Relaxed structures: NbMoN2

Shear strain was applied to NbMoN2 between [1-100] and [0001]. The strain is the decrease of the right angle between them, in hundredths of a radian. Only the atoms relaxed in the strained cells.

NbMoN2 (P-3m1), +1.5% shear strain between [1-100] and [0001], relaxed in PBEsol (VASP):
{"group": "C2/m", "cell": {"a": 4.966, "b": 2.867, "c": 5.722, "beta": 90.86}, "sites": [["Mo", "2c", 0, 0, 0.5], ["N", "4i", 0.1667, 0.5, 0.745], ["Nb", "2a", 0, 0, 0]]}

NbMoN2 (P-3m1), +3% shear strain between [1-100] and [0001], relaxed in PBEsol (VASP):
{"group": "C2/m", "cell": {"a": 4.966, "b": 2.867, "c": 5.722, "beta": 91.72}, "sites": [["Mo", "2c", 0, 0, 0.5], ["N", "4i", 0.1666, 0.5, 0.745], ["Nb", "2a", 0, 0, 0]]}

NbMoN2 (P-3m1), +4.5% shear strain between [1-100] and [0001], relaxed in PBEsol (VASP):
{"group": "C2/m", "cell": {"a": 4.967, "b": 2.867, "c": 5.723, "beta": 92.58}, "sites": [["Mo", "2c", 0, 0, 0.5], ["N", "4i", 0.1663, 0.5, 0.745], ["Nb", "2a", 0, 0, 0]]}
